Relaxed structures from a DFT study of interstitial Cr in GeO2 (P42/mnm)

They can include metastable forms and reference structures, such as a clean host or a free molecule. Learned potentials proposed many of the starting structures, and made any amorphous part.

A periodic cell (CrGe32O64, charge +4, atomic moments summing to 1.8 μB), relaxed in r2SCAN:
97
Lattice="0 8.8233 -5.7402 8.8233 0 -5.7402 -8.8233 0 -5.7402" pbc="T T T"
O 0.68 7.835 -15.796
O -1.422 7.467 -14.351
Ge -0.188 8.796 -14.311
O 0.824 7.97 -12.957
O 0.831 3.492 -12.892
O -0.851 5.28 -12.944
Ge -2.215 6.582 -12.906
Ge 2.177 6.63 -12.903
O -3.578 7.911 -12.938
O 5.245 7.91 -12.908
O -1.366 3.086 -11.476
O 3.051 3.13 -11.53
Ge -0.042 4.448 -11.509
Ge 4.429 4.46 -11.493
O -3.051 5.741 -11.475
O 1.342 5.752 -11.493
O -1.367 7.501 -11.5
O 3.033 7.502 -11.5
O 7.399 7.466 -11.498
Ge 4.405 8.82 -11.476
Ge 8.632 8.794 -11.54
O -5.864 7.578 -11.353
O -0.871 0.863 -10.055
Ge -2.237 2.217 -10.054
Ge 2.203 2.556 -10.055
O -3.565 3.526 -10.055
O 5.236 3.542 -10.053
O 0.78 3.596 -10.054
O -5.196 5.231 -10.054
O -0.851 5.301 -10.053
O 3.533 5.276 -10.054
Ge -6.618 6.272 -10.051
Ge -2.179 6.61 -10.054
Ge 2.188 6.627 -10.054
Ge 6.59 6.581 -10.054
O 5.244 7.938 -10.053
O -3.545 7.963 -10.053
O 0.842 7.953 -10.054
O 1.448 1.25 -8.755
O -5.863 7.574 -8.755
O -3.048 1.325 -8.608
O -5.758 3.074 -8.615
O -1.365 3.086 -8.633
O 3.049 3.129 -8.578
O 7.463 3.088 -8.616
Ge -4.374 4.378 -8.599
Ge -0.04 4.446 -8.598
Ge 4.43 4.462 -8.615
O -7.466 5.697 -8.577
O -3.051 5.74 -8.633
O 5.768 5.74 -8.616
O 1.342 5.752 -8.614
O -1.368 7.5 -8.608
O 3.032 7.502 -8.607
Ge 4.405 8.821 -8.63
O -5.239 0.857 -7.151
O -0.837 0.915 -7.17
O 3.584 0.857 -7.215
Ge -6.593 2.195 -7.204
Ge -2.201 2.245 -7.201
Ge 2.231 2.195 -7.163
Ge 6.621 2.246 -7.167
O -3.565 3.546 -7.164
O 0.833 3.491 -7.215
O 5.257 3.547 -7.203
O -5.247 5.335 -7.216
O -0.85 5.279 -7.165
O 3.575 5.336 -7.153
Ge -2.216 6.579 -7.201
Ge 2.176 6.632 -7.203
O 0.822 7.97 -7.152
Ge -4.226 0.031 -5.797
O 1.375 1.324 -5.76
O 5.776 1.325 -5.759
O -2.993 1.36 -5.757
O -1.36 3.087 -5.752
O 3.065 3.074 -5.753
Ge -0.022 4.365 -5.753
Ge 4.447 4.381 -5.769
O -3.056 5.738 -5.751
O 1.359 5.698 -5.789
Ge 0.003 0.005 -5.738
O -7.375 1.253 -5.614
Cr -6.62 0.003 -4.315
O -0.836 0.888 -4.314
O 3.565 0.873 -4.313
O -5.096 0.992 -4.311
Ge -2.182 2.245 -4.313
Ge 2.219 2.199 -4.314
O 0.873 3.55 -4.314
O -0.829 5.285 -4.314
Ge 0.002 0.006 -2.892
O 1.375 1.324 -2.868
O -2.994 1.359 -2.87
Ge -0.022 4.366 -2.875
Ge -4.228 0.03 -2.828
O -0.839 0.915 -1.459

A periodic cell (CrGe32O64, charge +2, atomic moments summing to 1.8 μB), relaxed in r2SCAN:
97
Lattice="0 8.8233 -5.7402 8.8233 0 -5.7402 -8.8233 0 -5.7402" pbc="T T T"
O 1.032 8.076 -15.898
O -1.263 7.448 -14.385
O 1.288 5.782 -14.335
O -3.476 7.986 -12.992
O 0.852 3.619 -12.924
O -0.881 5.258 -12.912
Ge -2.158 6.604 -12.929
Ge 2.215 6.628 -12.911
O 0.889 7.996 -12.921
O 5.281 7.98 -12.92
O 1.294 1.494 -11.481
O -1.316 3.032 -11.481
O 3.068 3.111 -11.481
Ge -4.383 4.397 -11.481
Ge -0.015 4.436 -11.48
Ge 4.418 4.441 -11.481
O -3.08 5.804 -11.481
O 1.332 5.787 -11.481
O 5.736 5.787 -11.48
O -5.653 7.12 -11.48
O -1.345 7.491 -11.481
O 3.085 7.465 -11.481
Ge -4.06 8.767 -11.481
Ge 4.409 8.819 -11.481
O -3.514 3.569 -10.051
O 5.291 3.569 -10.053
Ge 2.215 6.628 -10.05
O -0.882 0.836 -10.026
Ge -2.226 2.211 -10.049
Ge 2.194 2.368 -9.992
O 0.852 3.619 -10.037
O -5.273 5.184 -10.028
O -0.881 5.258 -10.049
O 3.546 5.267 -10.033
Ge -6.621 6.438 -10.023
Ge -2.159 6.604 -10.032
Ge 6.599 6.612 -10.036
O -3.476 7.986 -9.97
O 0.889 7.995 -10.041
O 5.281 7.98 -10.042
Ge 0.035 0.029 -8.6
Ge 4.375 0.008 -8.588
O -3.107 1.374 -8.604
O 1.307 1.416 -8.607
O 5.717 1.374 -8.617
O -1.335 3.047 -8.627
O -5.734 3.087 -8.647
O 3.087 3.088 -8.575
Ge -4.374 4.406 -8.602
Ge -0.037 4.415 -8.597
Ge 4.449 4.406 -8.619
Ge 8.787 4.415 -8.624
O -3.066 5.777 -8.62
O 1.289 5.782 -8.626
O 5.757 5.777 -8.601
O -5.753 7.437 -8.643
O -1.263 7.449 -8.576
O 3.07 7.438 -8.578
O -0.88 0.844 -7.181
O 3.521 0.844 -7.167
O -5.387 0.904 -7.224
Ge -2.186 2.225 -7.197
Ge 2.197 2.217 -7.161
Ge 6.598 2.211 -7.172
Ge -6.629 2.369 -7.229
O -3.532 3.569 -7.167
O 0.86 3.575 -7.181
O 5.31 3.568 -7.171
O -0.908 5.242 -7.173
O 3.551 5.185 -7.193
O -5.278 5.267 -7.189
Ge 2.203 6.439 -7.198
Ge -2.224 6.612 -7.185
O 1.032 8.076 -7.062
Cr -6.333 0.025 -5.74
Ge 0.005 0.019 -5.741
Ge 8.651 -0.001 -5.74
O 5.759 1.34 -5.74
O -3.04 1.404 -5.74
O 1.318 1.375 -5.74
O -1.334 3.041 -5.741
O 3.082 3.05 -5.741
Ge -0.042 4.382 -5.741
O 1.263 5.723 -5.74
O -1.339 7.434 -5.741
O -0.88 0.845 -4.3
O 3.521 0.844 -4.315
O -5.388 0.904 -4.256
Ge -2.186 2.225 -4.284
Ge 2.197 2.217 -4.321
O 0.86 3.574 -4.3
O -0.908 5.242 -4.308
Ge 0.035 0.029 -2.881
Ge 4.375 0.008 -2.894
O 1.308 1.416 -2.874
O -1.335 3.047 -2.854
O -0.881 0.837 -1.455

A periodic cell (CrGe32O64, charge +2, atomic moments summing to 3.6 μB), relaxed in r2SCAN:
97
Lattice="0 8.8233 -5.7402 8.8233 0 -5.7402 -8.8233 0 -5.7402" pbc="T T T"
O 0.968 8.053 -15.898
O -1.26 7.444 -14.382
O 1.308 5.785 -14.336
Ge 4.41 8.81 -14.335
O -3.457 7.978 -12.97
O 0.874 3.629 -12.928
O -0.867 5.257 -12.914
Ge -2.142 6.601 -12.923
Ge 2.219 6.623 -12.905
O 0.903 7.994 -12.92
O 5.299 7.971 -12.921
O 1.2 1.543 -11.481
O -1.314 3.034 -11.48
Ge -4.369 4.397 -11.481
Ge -0.011 4.432 -11.481
Ge 4.435 4.439 -11.481
O -3.064 5.795 -11.481
O 1.338 5.783 -11.481
O 5.742 5.774 -11.48
O -5.577 7.287 -11.481
O -1.321 7.49 -11.481
O 3.101 7.459 -11.481
Ge -4.066 8.796 -11.481
Ge 4.421 8.81 -11.48
O 5.311 3.573 -10.059
Ge 2.22 6.623 -10.056
O -0.922 0.85 -9.991
Ge -2.236 2.227 -10.039
Ge 2.198 2.371 -10.005
O -3.511 3.571 -10.047
O 0.874 3.629 -10.033
O -5.253 5.199 -10.032
O -0.867 5.258 -10.047
O 3.547 5.256 -10.033
Ge -6.577 6.457 -10.006
Ge -2.142 6.601 -10.038
Ge 6.604 6.591 -10.029
O -3.458 7.978 -9.992
O 0.903 7.994 -10.042
O 5.299 7.971 -10.04
Ge 0.035 0.019 -8.594
O -3.119 1.385 -8.58
O 1.361 1.379 -8.634
O 5.705 1.385 -8.641
O -5.687 3.043 -8.626
O 3.136 3.044 -8.596
O -1.323 3.06 -8.623
Ge -4.361 4.404 -8.595
Ge -0.017 4.423 -8.596
Ge 4.462 4.404 -8.626
Ge 8.806 4.423 -8.625
O -3.056 5.768 -8.623
O 1.309 5.784 -8.625
O 5.767 5.768 -8.598
O -5.74 7.449 -8.635
O -1.261 7.444 -8.58
O 3.083 7.449 -8.586
Ge 4.41 8.81 -8.626
O 3.541 0.834 -7.18
O -0.855 0.857 -7.181
Ge -2.16 2.237 -7.191
Ge 2.224 2.205 -7.164
Ge 6.587 2.227 -7.182
Ge -6.625 2.371 -7.216
O -3.512 3.573 -7.162
O 0.898 3.572 -7.188
O 5.312 3.571 -7.174
O 3.571 5.199 -7.189
O -5.277 5.256 -7.188
O -0.867 5.255 -7.163
Ge 2.246 6.457 -7.215
Ge -2.219 6.59 -7.191
O -5.347 0.775 -7.063
O 0.967 8.053 -7.064
Cr -6.602 0.002 -5.74
Ge 0.022 0.017 -5.741
Ge 8.509 0.031 -5.74
O 5.764 1.338 -5.74
O -3.014 1.409 -5.741
O 1.343 1.368 -5.741
O 3.108 3.045 -5.741
O -5.73 3.083 -5.74
O -1.297 3.053 -5.741
Ge 0.01 4.388 -5.741
O 1.351 5.746 -5.741
O -1.366 7.418 -5.741
O -5.347 0.776 -4.418
O 3.541 0.834 -4.301
O -0.855 0.857 -4.301
Ge -2.16 2.237 -4.29
Ge 2.224 2.205 -4.317
O 0.898 3.572 -4.293
O -0.867 5.255 -4.319
Ge 0.035 0.018 -2.887
O -1.323 3.06 -2.858
O 1.361 1.38 -2.847
O -0.921 0.85 -1.489

A periodic cell (CrGe32O64, charge +3, atomic moments summing to 2.7 μB), relaxed in r2SCAN:
97
Lattice="0 8.8233 -5.7402 8.8233 0 -5.7402 -8.8233 0 -5.7402" pbc="T T T"
O 0.656 7.814 -15.795
O -1.429 7.477 -14.347
Ge -0.173 8.796 -14.323
O 0.827 7.969 -12.958
O 0.826 3.492 -12.895
O -0.85 5.283 -12.941
Ge -2.218 6.586 -12.909
Ge 2.184 6.634 -12.907
O -3.586 7.912 -12.931
O 5.239 7.911 -12.914
O -1.369 3.092 -11.476
O 3.047 3.132 -11.533
Ge -0.036 4.447 -11.508
Ge 4.427 4.457 -11.494
O -3.047 5.736 -11.476
O 1.346 5.752 -11.495
O -1.369 7.501 -11.501
O 3.032 7.505 -11.498
O 7.393 7.475 -11.502
Ge 4.405 8.822 -11.479
Ge 8.648 8.795 -11.528
O -5.852 7.564 -11.369
O -0.87 0.875 -10.055
Ge -2.236 2.215 -10.054
Ge 2.213 2.54 -10.054
O -3.57 3.522 -10.054
O 5.235 3.539 -10.053
O 0.79 3.593 -10.055
O -5.206 5.234 -10.053
O -0.845 5.305 -10.053
O 3.537 5.278 -10.055
Ge -6.629 6.287 -10.054
Ge -2.18 6.611 -10.053
Ge 2.187 6.626 -10.054
Ge 6.593 6.589 -10.053
O 0.838 7.95 -10.054
O 5.24 7.939 -10.053
O -3.545 7.952 -10.052
O 1.436 1.262 -8.739
O -5.852 7.563 -8.74
O -3.047 1.326 -8.606
O -5.762 3.075 -8.613
O -1.369 3.09 -8.632
O 3.047 3.133 -8.575
O 7.461 3.091 -8.618
Ge -4.381 4.379 -8.601
Ge -0.034 4.445 -8.601
Ge 4.427 4.46 -8.614
O -7.463 5.694 -8.575
O -3.047 5.735 -8.632
O 5.769 5.737 -8.618
O 1.347 5.751 -8.613
O -1.368 7.5 -8.606
O 3.032 7.504 -8.609
Ge 4.405 8.822 -8.627
O -0.83 0.914 -7.176
O 3.581 0.858 -7.217
Ge -6.601 2.192 -7.201
Ge -2.197 2.241 -7.199
Ge 2.223 2.193 -7.168
Ge 6.626 2.243 -7.168
O -3.566 3.544 -7.166
O 0.826 3.491 -7.213
O 5.256 3.545 -7.201
O -5.242 5.335 -7.213
O -0.849 5.281 -7.167
O 3.581 5.335 -7.154
Ge -2.219 6.583 -7.2
Ge 2.184 6.634 -7.2
O 0.827 7.969 -7.151
O -5.243 0.858 -7.15
Ge -4.243 0.03 -5.783
O 1.376 1.321 -5.759
O 5.775 1.326 -5.761
O -2.986 1.35 -5.76
O 3.061 3.075 -5.755
Ge -0.02 4.367 -5.753
Ge 4.441 4.381 -5.766
O 1.36 5.694 -5.793
Ge 0.002 0.004 -5.74
O -1.362 3.09 -5.75
O -3.053 5.736 -5.749
O -7.387 1.263 -5.629
Cr -6.62 0.002 -4.314
O -0.833 0.887 -4.314
O 3.57 0.876 -4.313
O -5.072 1.012 -4.312
Ge -2.184 2.238 -4.314
Ge 2.22 2.2 -4.314
O 0.87 3.548 -4.313
O -0.828 5.288 -4.314
Ge 0.002 0.004 -2.889
O 1.375 1.321 -2.87
O -2.986 1.352 -2.866
Ge -0.02 4.369 -2.874
Ge -4.242 0.031 -2.84
O -0.832 0.915 -1.454

A periodic cell (CrGe78O156, charge +2, atomic moments summing to 1.8 μB), relaxed in r2SCAN:
235
Lattice="0 13.235 2.8701 -13.235 0 2.8701 8.8233 4.4117 11.4803" pbc="T T T"
O -5.273 0.856 1.431
O -0.864 0.852 1.448
Ge -2.226 2.234 1.44
O -0.888 5.282 1.441
O -7.434 1.413 2.869
O -3.065 1.355 2.867
O 1.316 1.42 2.874
O -5.742 3.077 2.869
O -1.346 3.067 2.869
Ge -4.404 4.415 2.872
Ge -0.025 4.44 2.89
O -7.454 5.765 2.867
O -3.078 5.756 2.87
O 1.341 5.76 2.876
O -1.367 7.449 2.87
O -5.739 7.47 2.867
Ge -0.045 8.763 2.871
O -3.07 10.165 2.871
O -1.34 11.832 2.872
O 1.03 12.48 4.192
Ge -6.582 2.249 4.33
Ge -2.204 2.206 4.309
Ge 2.195 2.227 4.333
O -12.403 3.62 4.309
O -7.954 3.563 4.31
O -3.549 3.55 4.308
O 0.85 3.567 4.312
O -9.67 5.274 4.312
O -5.261 5.258 4.313
O -0.875 5.271 4.321
Ge -11.029 6.608 4.304
Ge -6.583 6.606 4.308
Ge -2.221 6.601 4.311
Ge 2.209 6.602 4.315
O -7.927 7.938 4.299
O 0.851 7.944 4.315
O -3.54 7.96 4.301
O -9.677 9.562 4.286
O -0.88 9.648 4.31
O -5.249 9.66 4.314
Ge -6.576 10.974 4.291
Ge -2.217 10.997 4.319
O -3.543 12.373 4.309
O -9.799 0.912 4.352
Ge -11.042 2.386 4.361
O -7.503 1.364 5.725
O -1.346 3.059 5.744
O 1.346 5.747 5.749
O -7.449 5.758 5.745
O -3.069 5.753 5.748
O -10.162 7.449 5.743
O -5.733 7.462 5.746
O -1.358 7.457 5.744
Ge -8.783 8.756 5.741
Ge -4.387 8.794 5.743
Ge -0.027 8.785 5.747
O -11.959 10.095 5.74
O -7.486 10.17 5.74
O -10.075 11.521 5.739
O -5.786 11.895 5.738
O -1.288 11.877 5.708
Ge -8.458 13.19 5.739
Ge -4.404 13.241 5.739
Cr -10.737 13.257 5.74
Ge 0.035 13.267 5.748
O -10.165 3.122 5.789
O -5.746 3.064 5.763
O 3.071 3.069 5.754
Ge -8.793 4.441 5.756
Ge -4.394 4.406 5.75
Ge -0.002 4.407 5.751
O 3.072 7.451 5.754
O -3.062 10.174 5.753
O 1.306 10.161 5.758
Ge -6.624 2.197 7.185
O -3.541 3.547 7.185
O 0.859 3.549 7.182
O -7.95 3.557 7.185
O 5.292 3.555 7.19
O -9.661 5.282 7.19
O -5.257 5.257 7.184
O -0.863 5.261 7.182
O 3.561 5.262 7.186
Ge -6.585 6.6 7.188
Ge -2.203 6.605 7.182
Ge 2.205 6.603 7.181
O -7.927 7.937 7.183
O -3.538 7.959 7.181
O 0.856 7.953 7.178
O -9.678 9.562 7.193
O -5.254 9.66 7.167
O -0.862 9.673 7.173
O 3.55 9.665 7.162
Ge -11.025 10.82 7.197
Ge -6.576 10.976 7.188
Ge -2.184 11.037 7.172
Ge 2.221 11.028 7.176
O -7.912 12.374 7.242
O -3.542 12.38 7.162
O 0.889 12.397 7.156
O -5.278 14.091 7.175
O -0.859 14.09 7.17
O -5.741 3.054 8.617
O -1.339 3.053 8.614
O 3.067 3.063 8.62
Ge -8.809 4.413 8.622
Ge -4.402 4.4 8.617
Ge 0 4.402 8.61
Ge 4.417 4.409 8.617
O 1.341 5.748 8.617
O -7.457 5.752 8.622
O -3.07 5.757 8.612
O 5.767 5.757 8.619
O -5.739 7.469 8.62
O -1.342 7.473 8.607
O 3.064 7.465 8.612
Ge -8.796 8.771 8.628
Ge -4.395 8.822 8.612
Ge 0.006 8.825 8.608
Ge 4.399 8.823 8.607
O -7.478 10.157 8.607
O -3.06 10.181 8.602
O 1.35 10.179 8.598
O -10.167 11.84 8.568
O -5.741 11.869 8.607
O -1.335 11.895 8.599
O 3.073 11.891 8.601
Ge -8.859 13.244 8.628
Ge -4.407 13.231 8.607
Ge 0.004 13.24 8.607
Ge 4.41 13.247 8.613
O -3.066 14.58 8.608
O 1.341 14.591 8.619
O -0.884 5.26 10.043
Ge -2.214 6.63 10.026
Ge 2.196 6.608 10.04
Ge 6.597 6.643 10.041
O -3.55 7.982 10.046
O 0.868 7.971 10.04
O 5.267 7.975 10.044
O -5.281 9.688 10.03
O -0.843 9.703 10.032
O 3.546 9.685 10.036
Ge -6.628 11.036 10.039
Ge -2.201 11.035 10.036
Ge 2.209 11.038 10.033
O -7.977 12.388 10.038
O -3.548 12.382 10.041
O 0.865 12.381 10.037
O 5.265 12.385 10.041
O -9.708 14.095 10.047
O -5.279 14.088 10.037
O -0.86 14.091 10.041
O 3.547 14.098 10.045
Ge -2.204 15.432 10.046
O -3.519 3.563 10.067
O 0.85 3.551 10.055
O -5.263 5.255 10.053
O 3.553 5.261 10.056
Ge -6.602 6.608 10.052
O -7.953 7.951 10.064
Ge 2.206 15.445 10.055
O -1.339 7.529 11.435
Ge -4.374 4.436 11.477
Ge -0.035 4.412 11.461
Ge 4.415 4.402 11.481
O -3.094 5.827 11.481
O 1.321 5.772 11.496
O 5.778 5.753 11.483
O -5.748 7.473 11.485
O 3.074 7.478 11.459
O 7.485 7.473 11.479
Ge 4.407 8.84 11.471
Ge -4.434 8.857 11.461
Ge 0.025 8.855 11.465
O -7.493 10.177 11.468
O -3.067 10.178 11.469
O 1.364 10.179 11.473
O 5.744 10.174 11.47
O -5.771 11.892 11.47
O -1.346 11.89 11.473
O 3.073 11.888 11.47
O 7.457 11.873 11.473
Ge -4.415 13.232 11.474
Ge -0.001 13.234 11.471
Ge 4.404 13.24 11.474
O -7.481 14.589 11.485
O -3.068 14.582 11.485
O 1.345 14.582 11.485
O 5.759 14.589 11.468
O -5.273 5.261 12.905
O -0.974 5.32 12.867
Ge 2.239 6.66 12.891
Ge -2.218 6.796 12.862
O -3.576 8.033 12.909
O 0.867 7.976 12.909
O 5.265 7.973 12.905
O -5.298 9.699 12.902
O -0.849 9.688 12.905
O 3.554 9.678 12.912
Ge -6.642 11.039 12.899
Ge -2.207 11.029 12.905
Ge 2.227 11.03 12.907
Ge 6.589 11.026 12.908
O -3.562 12.367 12.909
O 0.873 12.363 12.896
O 5.273 12.381 12.905
O -5.279 14.083 12.912
O -0.855 14.075 12.921
O 3.556 14.09 12.914
O 7.941 14.06 12.911
Ge -6.597 15.448 12.919
Ge -2.189 15.429 12.909
Ge 2.205 15.436 12.916
Ge 6.606 15.409 12.903
O 5.292 16.788 12.919
Ge -4.452 8.877 14.347
Ge 0.029 8.856 14.349
O -3.071 10.174 14.345
O -1.339 11.862 14.341
Ge -4.444 13.197 14.341
Ge 0.028 13.184 14.33
Ge 4.418 13.224 14.343
O -3.104 14.566 14.33
O 3.087 16.274 14.348
O -3.1 5.904 14.351
O -1.339 7.532 14.351
O 1.353 14.56 14.351
O -1.344 16.244 14.39
O -5.695 16.283 14.384
Ge 8.649 17.633 14.352
O 0.912 16.782 15.717
O -3.563 12.357 15.775
Ge -2.203 15.23 15.761
O -3.38 16.888 15.9

A periodic cell (CrGe78O156, charge +3, atomic moments summing to 2.7 μB), relaxed in r2SCAN:
235
Lattice="0 13.235 2.8701 -13.235 0 2.8701 8.8233 4.4117 11.4803" pbc="T T T"
O -5.256 0.872 1.43
O -0.904 0.883 1.434
Ge -2.261 2.254 1.43
O -0.886 5.302 1.432
O 1.438 1.278 2.738
O -3.063 1.35 2.869
O -7.379 1.378 2.864
O -5.735 3.104 2.856
O -1.369 3.084 2.863
Ge -4.413 4.448 2.861
Ge -0.06 4.461 2.891
O -7.451 5.774 2.87
O -3.067 5.761 2.862
O 1.341 5.758 2.872
O -1.375 7.462 2.873
Ge -0.058 8.779 2.864
O -11.794 1.277 3.002
O -9.455 0.971 4.305
Ge -2.239 2.241 4.309
Ge 2.228 2.196 4.309
Ge -6.539 2.264 4.305
Ge -11.047 2.553 4.306
O 0.843 3.515 4.264
O -12.459 3.616 4.305
O -7.947 3.557 4.304
O -3.561 3.573 4.299
O -9.683 5.257 4.308
O -5.256 5.288 4.31
O -0.869 5.279 4.325
Ge -11.037 6.627 4.306
Ge -6.586 6.624 4.301
Ge -2.237 6.611 4.309
Ge 2.214 6.608 4.304
O -3.567 7.946 4.3
O -7.955 7.954 4.284
O 0.86 7.979 4.303
O -9.666 9.719 4.346
O -5.262 9.662 4.311
O -0.876 9.678 4.306
Ge -6.586 10.993 4.302
Ge -2.284 10.972 4.307
O 0.632 12.264 4.304
O -3.574 12.362 4.304
O -7.38 1.379 5.744
O -1.352 3.07 5.737
O 3.069 3.059 5.724
Ge 0.007 4.393 5.739
Ge -8.765 4.456 5.747
O 1.351 5.745 5.726
O -7.448 5.772 5.737
O -10.165 7.476 5.739
O -5.757 7.474 5.748
O -1.372 7.46 5.739
O 3.064 7.481 5.737
Ge -8.764 8.772 5.72
Ge -4.41 8.786 5.748
Ge -0.055 8.774 5.747
O -11.902 10.125 5.715
O -7.454 10.15 5.748
O -5.761 11.885 5.741
O -1.443 11.857 5.746
Ge -4.412 13.235 5.74
Ge -8.61 13.272 5.711
O -10.157 3.111 5.766
O -5.73 3.1 5.753
Ge -4.391 4.428 5.751
O -3.061 5.754 5.751
O -3.088 10.13 5.755
O 1.329 10.127 5.763
Ge -0.212 13.198 5.769
O -10.261 11.956 5.871
O 3.562 9.726 7.129
O 0.819 12.39 7.123
Ge -6.569 2.235 7.198
Ge -2.203 2.208 7.181
O 0.859 3.539 7.165
O 5.268 3.547 7.175
O -7.948 3.556 7.171
O -3.544 3.554 7.184
O -9.659 5.281 7.173
O -5.25 5.274 7.191
O -0.847 5.264 7.173
O 3.553 5.269 7.168
Ge -6.588 6.601 7.194
Ge -2.197 6.596 7.194
Ge 2.201 6.611 7.169
O -7.937 7.932 7.178
O -3.549 7.936 7.189
O 0.839 7.947 7.169
O -9.599 9.618 7.175
O -5.246 9.656 7.188
O -0.871 9.675 7.172
Ge -11.011 10.681 7.175
Ge -6.562 10.981 7.18
Ge -2.247 10.993 7.202
Ge 2.175 11.043 7.175
O -7.919 12.352 7.176
O -3.569 12.362 7.18
Cr -11.029 13.234 7.173
O -5.25 14.108 7.177
O -0.867 14.133 7.181
O -10.264 11.958 8.478
O -5.745 3.078 8.63
O -1.344 3.067 8.619
O 3.054 3.064 8.603
Ge -8.813 4.412 8.613
Ge -4.389 4.411 8.625
Ge 0.004 4.404 8.61
Ge 4.4 4.409 8.606
O -3.047 5.743 8.631
O -7.461 5.752 8.621
O 1.349 5.75 8.605
O 5.758 5.753 8.616
O -5.754 7.47 8.631
O -1.347 7.468 8.62
O 3.049 7.494 8.594
Ge -8.766 8.769 8.634
Ge -4.395 8.789 8.628
Ge -0.007 8.813 8.611
Ge 4.39 8.846 8.599
O -7.454 10.15 8.609
O -3.066 10.149 8.634
O 1.334 10.178 8.591
O -5.756 11.888 8.615
O -1.358 11.886 8.601
O 3.035 11.919 8.573
Ge -4.398 13.237 8.618
Ge -0.011 13.232 8.613
Ge 4.411 13.246 8.606
Ge -8.611 13.273 8.639
O -3.06 14.589 8.61
O 1.361 14.561 8.578
O 3.549 5.276 10.041
Ge 2.201 6.619 10.031
Ge 6.576 6.654 10.043
O 0.857 7.965 10.044
O 5.245 7.985 10.035
O -0.857 9.68 10.046
O 3.542 9.713 10.022
Ge -6.576 10.992 10.048
Ge 2.189 11.04 10.03
O -3.549 12.37 10.05
O 0.847 12.378 10.034
O 5.248 12.375 10.029
O -9.648 14.087 9.99
O -0.853 14.101 10.039
O 3.546 14.1 10.026
Ge 2.204 15.44 10.04
O -3.547 3.546 10.066
O 0.853 3.545 10.052
O -5.248 5.27 10.062
O -0.848 5.269 10.056
Ge -6.603 6.597 10.062
Ge -2.189 6.606 10.06
O -3.542 7.934 10.068
O -7.961 7.953 10.07
O -5.245 9.662 10.055
Ge -2.201 11.028 10.059
O -7.96 12.339 10.051
O -5.251 14.103 10.051
Ge -4.411 4.401 11.486
Ge 0.01 4.415 11.476
Ge 4.397 4.408 11.473
O -3.035 5.727 11.518
O 1.358 5.76 11.489
O 5.756 5.758 11.476
O -5.759 7.477 11.491
O -1.334 7.468 11.5
O 3.066 7.498 11.456
O 7.454 7.497 11.481
Ge -4.39 8.801 11.492
Ge 0.007 8.833 11.48
Ge 4.394 8.857 11.462
O -7.476 10.17 11.47
O -3.049 10.152 11.496
O 1.346 10.178 11.47
O 5.754 10.177 11.46
O -5.758 11.893 11.474
O -1.349 11.896 11.485
O 3.047 11.903 11.459
Ge -4.401 13.237 11.485
Ge -0.004 13.241 11.48
Ge 4.39 13.235 11.467
O -7.467 14.584 11.466
O -3.055 14.583 11.488
O 1.344 14.579 11.471
O 5.745 14.568 11.461
O -5.275 5.307 12.91
Ge -2.175 6.604 12.915
Ge 2.246 6.653 12.888
O 0.87 7.971 12.918
O 5.247 7.991 12.902
O -5.273 9.693 12.891
O -0.84 9.698 12.921
O 3.55 9.711 12.901
Ge -6.632 11.049 12.899
Ge -2.202 11.035 12.921
Ge 6.588 11.046 12.897
Ge 2.197 11.05 12.896
O -3.552 12.378 12.923
O 0.846 12.382 12.917
O 5.251 12.372 12.9
O -5.268 14.099 12.916
O -0.859 14.107 12.925
O 3.544 14.092 12.906
O 7.948 14.091 12.919
Ge -6.617 15.441 12.916
Ge -2.203 15.441 12.921
Ge 2.202 15.438 12.909
Ge 6.568 15.412 12.894
O 5.25 16.778 12.91
O -0.818 5.257 12.967
O -3.561 7.921 12.961
O -1.329 7.519 14.328
Ge -4.468 8.877 14.327
Ge 0.055 8.873 14.343
O -5.773 11.894 14.339
O 3.061 11.892 14.34
Ge -4.42 13.235 14.348
Ge 4.391 13.219 14.339
O 5.73 14.546 14.339
O 7.38 16.268 14.347
Ge 8.611 17.608 14.321
O -3.063 10.164 14.354
O -1.352 11.901 14.365
Ge -0.008 13.254 14.351
O -3.068 14.587 14.366
O 1.352 14.575 14.353
O -5.767 16.297 14.366
O -1.361 16.32 14.383
O 3.059 16.293 14.351
O -3.576 12.366 15.788
Ge -2.228 15.45 15.782
O 0.867 16.748 15.779
O -3.587 16.795 15.841
